Crystal record: Au5Cu3Sn8 (C2/m)

The starting structure is that of AuSn (P6_3/mmc), with 3/8 of the Au replaced by Cu in one ordered arrangement.

We optimised the atoms and lattice with plane-wave r2SCAN in our DFT code, keeping the symmetry. For comparison we relaxed it with PBE (our DFT code) and the machine-learned potential MACE-MPA-0.

Computing times, on virtual CPUs of a shared Intel Xeon (Granite Rapids) server
Method | k-points | One run
r2SCAN (our DFT code) | 8×8×3 | 2.7 min on 6 CPUs
r2SCAN (VASP) | 8×8×3 | not given
PBE (our DFT code) | 8×8×3 | 2.5 min on 4 CPUs
MACE-MPA-0 | n/a | under 1 s on 1 CPU
One run is the wall time to compute the 16-atom cell from scratch, at fixed geometry with those k-points, plus any analysis of its bands, orbitals and charges, which differs between methods.

The density of states is a broadened average over interpolated bands, and can be 20% or more from the value at the Fermi level itself. The k-mesh alone can make changes of about 3% in the density of states, so its trend here is hardly resolved.

Property | r2SCAN | PBE | MACE-MPA-0
Formation energy (eV/atom) | −0.092 | −0.134 | −0.133
Volume per atom (Å³) | 21.26 | 22.09 | 22.14
Bulk modulus (GPa) | n/a | 75 | 73
Density of states within 0.4 eV of E_F (states/eV per atom) | 0.33 | 0.37 | n/a
Shear modulus (GPa) | n/a | 25 | 19
Debye temperature from elasticity (K) | n/a | 189 | 165
Highest phonon at Γ (cm⁻¹) | n/a | 189 | 178

It has no band gap in r2SCAN.

At 0 K, PBE finds no imaginary vibration at the zone centre.

{"space_group": "C2/m (No. 12)", "abc_angstrom": [13.009, 4.293, 13.024], "angles": [90, 110.69, 90], "sites": [["Cu", "2c", 0, 0, 0.5], ["Cu", "4i", 0.2468, 0, 0.2524], ["Sn", "4i", 0.1116, 0, 0.7192], ["Sn", "4i", 0.3607, 0, 0.4754], ["Sn", "4i", 0.1472, 0, 0.0225], ["Sn", "4i", 0.6115, 0, 0.2308], ["Au", "4i", 0.1242, 0, 0.3764], ["Au", "2b", 0, 0.5, 0], ["Au", "4i", 0.375, 0, 0.1369]]}